Relaxed structures: Y2Re2AlSb

Films of Y2Re2AlSb with (010) faces were cut to different thicknesses. Each has the bulk's composition, and bare surfaces. Indices refer to the conventional cell of the ordered crystal (Amm2). The in-plane lattice was held at the bulk's, and all atoms relaxed.

The (010) surface of Y2Re2AlSb (Amm2), 4.2 Å film, relaxed in PBEsol:
12
Lattice="5.6357 0 0 0 10.4138 0 0 0 15.0917" pbc="T T F"
Al 2.818 9.263 5.569
Sb 0 6.351 5.686
Y 2.818 5.216 6.412
Y 0 10.291 6.527
Re 1.625 7.87 7.247
Re 4.011 7.87 7.247
Re 1.625 2.663 7.844
Re 4.011 2.663 7.844
Y 0 5.084 8.564
Y 2.818 0.01 8.68
Sb 0 1.144 9.406
Al 2.818 4.056 9.523

The (010) surface of Y2Re2AlSb (Amm2), 4.2 Å film, relaxed in r2SCAN:
12
Lattice="5.6681 0 0 0 10.5271 0 0 0 15.0917" pbc="T T F"
Al 2.834 9.361 5.481
Sb 0 6.393 5.681
Y 2.834 5.238 6.406
Y 0 10.406 6.492
Re 1.647 7.987 7.167
Re 4.021 7.987 7.167
Re 1.647 2.723 7.924
Re 4.021 2.723 7.924
Y 0 5.143 8.6
Y 2.834 10.502 8.686
Sb 0 1.129 9.41
Al 2.834 4.098 9.611

The (010) surface of Y2Re2AlSb (Amm2), 6.3 Å film, relaxed in PBEsol:
18
Lattice="5.6357 0 0 0 10.4138 0 0 0 17.1834" pbc="T T F"
Y 2.818 5.468 6.351
Sb 0 6.859 6.485
Al 2.818 8.763 6.544
Re 1.641 2.696 6.612
Re 3.994 2.696 6.612
Y 0 9.922 6.622
Y 2.818 0.593 8.592
Sb 0 1.659 8.592
Al 2.818 3.664 8.592
Y 0 4.642 8.592
Re 1.611 7.783 8.592
Re 4.025 7.783 8.592
Re 1.641 2.696 10.571
Re 3.994 2.696 10.571
Al 2.818 8.763 10.639
Y 0 9.922 10.562
Sb 0 6.859 10.698
Y 2.818 5.468 10.833

The (010) surface of Y2Re2AlSb (Amm2), 6.3 Å film, relaxed in r2SCAN:
18
Lattice="5.6681 0 0 0 10.5271 0 0 0 17.1834" pbc="T T F"
Y 2.834 5.53 6.323
Sb 0 6.927 6.467
Re 1.671 2.73 6.623
Re 3.997 2.73 6.623
Al 2.834 8.859 6.552
Y 0 10.005 6.598
Y 2.834 0.609 8.592
Sb 0 1.659 8.592
Al 2.834 3.736 8.592
Y 0 4.692 8.592
Re 1.634 7.876 8.592
Re 4.035 7.876 8.592
Re 1.671 2.73 10.56
Re 3.997 2.73 10.56
Al 2.834 8.859 10.632
Y 0 10.005 10.586
Sb 0 6.927 10.717
Y 2.834 5.53 10.86

The (010) surface of Y2Re2AlSb (Amm2), 8.4 Å film, relaxed in PBEsol:
24
Lattice="5.6357 0 0 0 10.4138 0 0 0 19.2751" pbc="T T F"
Sb 0 6.873 6.277
Al 2.818 8.897 6.311
Y 2.818 5.431 6.56
Y 0 10.106 6.63
Re 1.632 2.586 6.763
Re 4.004 2.586 6.763
Re 1.609 7.851 8.305
Re 4.027 7.851 8.305
Y 0 4.61 8.535
Y 2.818 0.512 8.604
Al 2.818 3.484 8.819
Sb 0 1.695 8.899
Sb 0 6.902 10.376
Al 2.818 8.691 10.456
Y 2.818 5.719 10.671
Y 0 9.817 10.74
Re 1.609 2.644 10.97
Re 4.027 2.644 10.97
Re 1.632 7.793 12.512
Re 4.004 7.793 12.512
Y 0 4.899 12.645
Y 2.818 0.225 12.715
Sb 0 1.666 12.998
Al 2.818 3.69 12.964

The (010) surface of Y2Re2AlSb (Amm2), 8.4 Å film, relaxed in r2SCAN:
24
Lattice="5.6681 0 0 0 10.5271 0 0 0 19.2751" pbc="T T F"
Sb 0 6.945 6.261
Al 2.834 8.997 6.309
Y 2.834 5.481 6.529
Y 0 10.205 6.599
Re 1.655 2.62 6.748
Re 4.013 2.62 6.748
Re 1.627 7.945 8.292
Re 4.041 7.945 8.292
Y 0 4.656 8.537
Y 2.834 0.52 8.602
Al 2.834 3.513 8.817
Sb 0 1.717 8.899
Sb 0 6.98 10.376
Al 2.834 8.776 10.459
Y 2.834 5.783 10.673
Y 0 9.92 10.738
Re 1.627 2.681 10.984
Re 4.041 2.681 10.984
Re 1.655 7.883 12.527
Re 4.013 7.883 12.527
Y 2.834 0.217 12.746
Y 0 4.941 12.676
Sb 0 1.682 13.014
Al 2.834 3.734 12.966
